Relaxed structures: HgGa2S2Se2

Shear strain was applied to HgGa2S2Se2 between [100] and [010]. The strain is the decrease of the right angle between them, in hundredths of a radian. Indices refer to the conventional cell of the ordered crystal (C2). On the tetragonal axes of the simpler crystal in which S and Se aren't told apart, [010] is of the type <001> and [100] is of the type <110>. Only the atoms relaxed in the strained cells.

HgGa2S2Se2 (C2), +1.5% shear strain between [100] and [010], relaxed in r2SCAN:
7
Lattice="3.9408 -5.2361 -0.0013 4.0208 5.2951 -0.0013 -3.904 -0.0289 4.0904" pbc="T T T"
Ga 3.976 -0.006 0.007
S 2.159 -1.402 0.069
Se 3.943 1.521 1.885
Ga 2.009 -2.562 2.044
Se 0.142 1.459 2.198
S 1.896 -1.416 4.031
Hg 4.039 0.024 4.072

HgGa2S2Se2 (C2), +1.5% shear strain between [100] and [010], relaxed in PBEsol:
7
Lattice="3.8811 -5.2213 -0.0001 3.9599 5.2801 -0.0001 -3.8437 -0.0288 4.0345" pbc="T T T"
S 2.116 -1.419 0.024
Ga 3.916 0.002 0.009
Se 3.831 1.539 1.877
Ga 1.978 -2.558 2.017
Se 0.191 1.477 2.154
S 1.88 -1.431 4.019
Hg 3.98 0.015 4.02

HgGa2S2Se2 (C2), +3% shear strain between [100] and [010], relaxed in r2SCAN:
7
Lattice="3.9008 -5.2066 -0.0013 4.0608 5.3246 -0.0013 -3.904 -0.0578 4.0904" pbc="T T T"
Ga 3.972 0.024 0.015
S 2.157 -1.379 0.074
Se 3.958 1.565 1.884
Ga 1.99 -2.547 2.044
Se 0.156 1.443 2.195
S 1.893 -1.408 4.037
Hg 4.019 0.053 4.057

HgGa2S2Se2 (C2), +3% shear strain between [100] and [010], relaxed in PBEsol:
7
Lattice="3.8418 -5.1919 -0.0001 3.9993 5.3095 -0.0001 -3.8437 -0.0577 4.0345" pbc="T T T"
S 2.115 -1.397 0.029
Ga 3.911 0.033 0.017
Se 3.844 1.584 1.876
Ga 1.958 -2.543 2.017
Se 0.203 1.461 2.151
S 1.879 -1.422 4.024
Hg 3.964 0.043 4.006

HgGa2S2Se2 (C2), +4.5% shear strain between [100] and [010], relaxed in r2SCAN:
7
Lattice="3.8609 -5.1771 -0.0012 4.1008 5.3541 -0.0013 -3.904 -0.0867 4.0904" pbc="T T T"
Ga 3.967 0.056 0.024
S 2.156 -1.355 0.08
Se 3.972 1.61 1.883
Ga 1.97 -2.531 2.044
Se 0.169 1.427 2.191
S 1.891 -1.4 4.042
Hg 4 0.081 4.042

HgGa2S2Se2 (C2), +4.5% shear strain between [100] and [010], relaxed in PBEsol:
7
Lattice="3.8024 -5.1625 -0.0001 4.0387 5.339 -0.0001 -3.8437 -0.0865 4.0345" pbc="T T T"
S 2.115 -1.375 0.034
Ga 3.907 0.064 0.026
Se 3.857 1.628 1.876
Ga 1.937 -2.527 2.016
Se 0.215 1.444 2.148
S 1.878 -1.412 4.027
Hg 3.947 0.071 3.992
